Relaxed structures: KScIn2Br6

In KScIn2Br6, one In atom in 6 (site 2 of 2) was replaced by Cd or Pb. All runs used one cell of 30 atoms, in which the atoms and the lattice relaxed.

KScIn2Br6 (R3), relaxed in AM05 (SIESTA):
{"group": "R3", "cell": {"a": 7.953, "c": 19.903}, "sites": [["Br", "9b", 0.0194, 0.746, 0.5902], ["Br", "9b", 0.0841, 0.3671, 0.1017], ["In", "3a", 0, 0, 0.2033], ["In", "3a", 0, 0, 0.713], ["K", "3a", 0, 0, 0.9965], ["Sc", "3a", 0, 0, 0.5069]]}

Cd substituting for In (site 2 of 2) in KScIn2Br6 (R3), 1 in 6, spin-polarized, relaxed in r2SCAN (VASP):
30
Lattice="7.8374 0 0 -3.9187 6.7874 0 0 0 19.9886" pbc="T T T"
K 0 0 0.243
In 3.919 2.262 0.824
Br -0.904 2.501 2.194
Br 2.204 4.754 2.194
Br -1.3 6.319 2.194
Sc 0 4.525 3.648
Cd 0 0 4.084
Br 0.883 2.588 5.321
Br -2.119 4.729 5.321
Br 1.236 6.258 5.321
K 3.919 2.262 6.303
In 0 4.525 7.882
Br 2.167 0.541 8.547
Br 6.286 1.606 8.547
Br 3.303 4.641 8.547
Sc 0 0 9.974
In 3.919 2.262 10.724
Br 0.696 2.005 11.602
Br -2.53 5.182 11.602
Br 1.835 6.388 11.602
K 0 4.525 13.357
In 0 0 14.073
Br 3.194 0.173 15.331
Br 6.091 2.68 15.331
Br 2.471 3.935 15.331
Sc 3.919 2.262 16.782
In 0 4.525 17.493
Br 5.277 0.61 18.4
Br 1.809 1.912 18.4
Br 4.67 4.265 18.4

Cd substituting for In (site 2 of 2) in KScIn2Br6 (R3), 1 in 6, spin-polarized, relaxed in PBEsol (VASP):
30
Lattice="7.6867 0 0 -3.8434 6.6569 0 0 0 20.0198" pbc="T T T"
K 0 0 0.203
In 3.843 2.219 0.823
Br -0.903 2.421 2.254
Br 2.198 4.665 2.254
Br -1.296 6.228 2.254
Sc 0 4.438 3.71
Cd 0 0 3.994
Br 0.784 2.474 5.358
Br -2.093 4.741 5.358
Br 1.309 6.099 5.358
K 3.843 2.219 6.264
In 0 4.438 7.842
Br 2.151 0.49 8.56
Br 6.187 1.618 8.56
Br 3.193 4.549 8.56
Sc 0 0 9.983
In 3.843 2.219 10.645
Br 0.744 1.971 11.6
Br -2.508 5.027 11.6
Br 1.765 6.315 11.6
K 0 4.438 13.412
In 0 0 13.992
Br 3.001 0.198 15.398
Br 6.014 2.5 15.398
Br 2.514 3.959 15.398
Sc 3.843 2.219 16.842
In 0 4.438 17.387
Br 5.07 0.507 18.472
Br 1.747 2.012 18.472
Br 4.713 4.138 18.472

Cd substituting for In (site 2 of 2) in KScIn2Br6 (R3), 1 in 6, spin-polarized, relaxed in AM05 (SIESTA):
30
Lattice="7.7857 0 0 -3.8928 6.7426 0 0 0 20.3422" pbc="T T T"
K 0 0 0.203
In 3.893 2.248 0.809
Br -0.902 2.468 2.306
Br 2.206 4.727 2.306
Br -1.304 6.29 2.306
Sc 0 4.495 3.764
Cd 0 0 4.054
Br 0.789 2.532 5.425
Br -2.094 4.793 5.425
Br 1.305 6.16 5.425
K 3.893 2.248 6.323
In 0 4.495 7.979
Br 2.153 0.506 8.721
Br 6.271 1.611 8.721
Br 3.254 4.625 8.721
Sc 0 0 10.143
In 3.893 2.248 10.843
Br 0.738 1.976 11.781
Br -2.55 5.116 11.781
Br 1.813 6.393 11.781
K 0 4.495 13.609
In 0 0 14.217
Br 3.084 0.202 15.665
Br 6.069 2.57 15.665
Br 2.526 3.971 15.665
Sc 3.893 2.248 17.1
In 0 4.495 17.721
Br 5.154 0.555 18.744
Br 1.796 2.002 18.744
Br 4.728 4.186 18.744

Pb substituting for In (site 2 of 2) in KScIn2Br6 (R3), 1 in 6, spin-polarized, relaxed in r2SCAN (VASP):
30
Lattice="7.9039 0 0 -3.9519 6.845 0 0 0 19.9726" pbc="T T T"
In 3.952 2.282 0.885
Br -0.695 2.351 2.087
Br 2.263 5.067 2.087
Br -1.568 6.271 2.087
Sc 0 4.563 3.604
Pb 0 0 3.937
Br 1.059 2.62 5.247
Br -2.213 4.618 5.247
Br 1.154 6.452 5.247
K 3.952 2.282 6.556
In 0 4.563 7.717
Br 2.188 0.451 8.62
Br 6.419 1.67 8.62
Br 3.249 4.724 8.62
Sc 0 0 10.054
In 3.952 2.282 10.782
Br 0.772 1.983 11.688
Br -2.621 5.185 11.688
Br 1.848 6.522 11.688
K 0 4.563 13.363
In 0 0 14.118
Br 3.171 0.205 15.325
Br 6.14 2.644 15.325
Br 2.544 3.996 15.325
Sc 3.952 2.282 16.765
In 0 4.563 17.407
Br 5.15 0.549 18.453
Br 1.852 2.111 18.453
Br 4.854 4.186 18.453
K 0 0 19.863

Pb substituting for In (site 2 of 2) in KScIn2Br6 (R3), 1 in 6, spin-polarized, relaxed in PBEsol (VASP):
30
Lattice="7.7833 0 0 -3.8916 6.7405 0 0 0 19.8763" pbc="T T T"
In 3.892 2.247 0.913
Br -0.684 2.351 2.061
Br 2.198 4.972 2.061
Br -1.513 6.158 2.061
Sc 0 4.494 3.571
Pb 0 0 3.875
Br 1.019 2.587 5.189
Br -2.161 4.565 5.189
Br 1.142 6.329 5.189
K 3.892 2.247 6.533
In 0 4.494 7.665
Br 2.182 0.369 8.573
Br 6.373 1.705 8.573
Br 3.12 4.666 8.573
Sc 0 0 10.016
In 3.892 2.247 10.617
Br 0.85 1.94 11.632
Br -2.637 5.034 11.632
Br 1.786 6.507 11.632
K 0 4.494 13.324
In 0 0 13.997
Br 3.002 0.239 15.318
Br 6.075 2.481 15.318
Br 2.597 4.021 15.318
Sc 3.892 2.247 16.756
In 0 4.494 17.194
Br 4.925 0.441 18.458
Br 1.811 2.255 18.458
Br 4.939 4.045 18.458
K 0 0 19.669

Pb substituting for In (site 2 of 2) in KScIn2Br6 (R3), 1 in 6, spin-polarized, relaxed in AM05 (SIESTA):
30
Lattice="7.8742 0 0 -3.9371 6.8193 0 0 0 20.2754" pbc="T T T"
In 3.937 2.273 0.865
Br -0.681 2.391 2.15
Br 2.207 5.035 2.15
Br -1.526 6.213 2.15
Sc 0 4.546 3.669
Pb 0 0 3.979
Br 0.996 2.638 5.316
Br -2.15 4.638 5.316
Br 1.154 6.363 5.316
K 3.937 2.273 6.624
In 0 4.546 7.89
Br 2.186 0.394 8.764
Br 6.44 1.696 8.764
Br 3.186 4.729 8.764
Sc 0 0 10.214
In 3.937 2.273 10.849
Br 0.839 1.945 11.846
Br -2.672 5.12 11.846
Br 1.833 6.573 11.846
K 0 4.546 13.55
In 0 0 14.27
Br 3.079 0.239 15.623
Br 6.128 2.546 15.623
Br 2.605 4.034 15.623
Sc 3.937 2.273 17.053
In 0 4.546 17.565
Br 5.022 0.49 18.77
Br 1.85 2.225 18.77
Br 4.939 4.105 18.77
K 0 0 20.071
